Orthorhombic LaNi3PtAl6 from first principles

This crystal was modelled from LaPt4Ga6 (P-6m2) by replacing 75% of the Pt by Ni in an ordered pattern, then replacing Ga by Al.

How was it computed?
r2SCAN: meta-GGA DFT (our DFT code), gave the structure
HSE06: hybrid DFT (our DFT code), relaxed for itself
SevenNet-0: machine-learned potential, relaxed for itself

Computing times, on virtual CPUs of a shared AMD EPYC server
Method | k-points | One run
r2SCAN (our DFT code) | 6×6×8 | 2.6 min on 1 CPU
r2SCAN+rVV10 (our DFT code) | 6×6×8 | 98 s on 1 CPU
r2SCAN-L (VASP) | 6×6×8 | not given
HSE06 (our DFT code) | 6×6×8 | 2 min on 8 CPUs
SevenNet-0 | n/a | under 1 s on 1 CPU
PBEsol+DMFT (w2dynamics) | 8×6×6 | not given
One run is the wall time to compute the 11-atom cell from scratch, at fixed geometry with those k-points, plus any analysis of its bands, orbitals and charges, which differs between methods. DMFT's k-points and times are for primitive cells, which can have fewer atoms, and one run covers its bands and all the iterations of its loop.

The properties listed below are for a state with no moment on Ni. HSE06 tends to make a metal's bands too wide and its moments too large, so a GGA is often nearer to measurement. The density of states is a broadened average over interpolated bands, and can be 20% or more from the value at the Fermi level itself.

Where are the atoms?
The crystal is orthorhombic (Amm2). Its primitive cell in POSCAR format:
LaNi3PtAl6
1.0
7.023 0 0
-3.5115 6.1023 0
0 0 3.9792
Al La Ni Pt
6 1 3 1
Direct
0.5201 0.4579 0
0.9378 0.4579 0
0.5314 0.0628 0
0.2122 0.8025 0.5
0.5903 0.8025 0.5
0.205 0.41 0.5
0.0033 0.0066 0
0.3329 0.6657 0
0.7876 0.2066 0.5
0.419 0.2066 0.5
0.7938 0.5876 0.5

What does the calculation predict?
Property | Method and value
Formation energy (eV/atom) | r2SCAN gives −0.724, HSE06 gives −0.771, SevenNet-0 gives −0.736
Volume per atom (Å³) | r2SCAN gives 15.50, HSE06 gives 15.50, SevenNet-0 gives 15.79
Bulk modulus (GPa) | SevenNet-0 gives 130
Density of states within 0.4 eV of E_F (states/eV per atom) | r2SCAN gives 0.41, HSE06 gives 0.34

It has no band gap in r2SCAN, and the states at the Fermi level are mainly Al p and Ni d. It has none in HSE06 either. Dynamical mean-field theory (PBEsol+DMFT in w2dynamics; U = 8.5 eV and J = 0.93 eV on Ni d; no 4f states) describes the paramagnet at 600 K. Such results depend on U and J. The paramagnet is a Fermi liquid. It has a mass enhancement of 1.1 and no large unscreened d moment.

What is known of its stability?
At 0 K, SevenNet-0 finds no imaginary vibration in a supercell of 22 atoms.